Relaxed structures: GeSi3O8

The Si and Ge atoms of GeSi3O8 were arranged in different patterns on the sites that they share. All patterns used one cell of 24 atoms with 8 of these sites, and the atoms and the lattice relaxed.

GeSi3O8 (P3), relaxed in PBEsol (VASP):
{"group": "P3", "cell": {"a": 5.084, "c": 8.753}, "sites": [["Ge", "1a", 0, 0, 0.9393], ["O", "1a", 0, 0, 0.7429], ["O", "1c", "2/3", "1/3", 0.2513], ["O", "3d", 0.3332, 0.2488, 0.4968], ["O", "3d", 0.3465, 0.0545, 0.0047], ["Si", "1a", 0, 0, 0.5591], ["Si", "1c", "2/3", "1/3", 0.0674], ["Si", "1c", "2/3", "1/3", 0.4354]]}

GeSi3O8 (P321), P321 order with 50% unlike pairs, unstable to distortion according to a learned potential, relaxed in PBEsol (VASP):
{"group": "P321", "cell": {"a": 5.083, "c": 17.507}, "sites": [["Ge", "2d", "1/3", "2/3", 0.279], ["O", "2d", "1/3", "2/3", 0.3771], ["O", "2d", "1/3", "2/3", 0.8771], ["O", "3e", 0, 0.5821, 0], ["O", "3f", 0, 0.5825, 0.5], ["O", "6g", 0.013, 0.3878, 0.7539], ["Si", "2d", "1/3", "2/3", 0.4691], ["Si", "2d", "1/3", "2/3", 0.7851], ["Si", "2d", "1/3", "2/3", 0.9691]]}

GeSi3O8 (P312), unstable to distortion according to a learned potential, relaxed in PBEsol (VASP):
{"group": "P312", "cell": {"a": 5.084, "c": 17.509}, "sites": [["Ge", "2i", "2/3", "1/3", 0.4018], ["O", "1e", "2/3", "1/3", 0], ["O", "1f", "2/3", "1/3", 0.5], ["O", "2g", 0, 0, 0.2456], ["O", "6l", 0.3204, 0.0415, 0.3688], ["O", "6l", 0.3333, 0.0846, 0.8772], ["Si", "2g", 0, 0, 0.1537], ["Si", "2g", 0, 0, 0.3377], ["Si", "2i", "2/3", "1/3", 0.0919]]}

GeSi3O8 (P321), P321 order with 12% unlike pairs, unstable to distortion according to a learned potential, relaxed in PBEsol (VASP):
{"group": "P321", "cell": {"a": 5.099, "c": 17.513}, "sites": [["Ge", "2d", "1/3", "2/3", 0.5336], ["O", "2d", "1/3", "2/3", 0.1227], ["O", "2d", "1/3", "2/3", 0.6318], ["O", "3e", 0, 0.4208, 0], ["O", "3f", 0, 0.3552, 0.5], ["O", "6g", 0, 0.5793, 0.7546], ["Si", "2d", "1/3", "2/3", 0.0308], ["Si", "2d", "1/3", "2/3", 0.2146], ["Si", "2d", "1/3", "2/3", 0.7237]]}
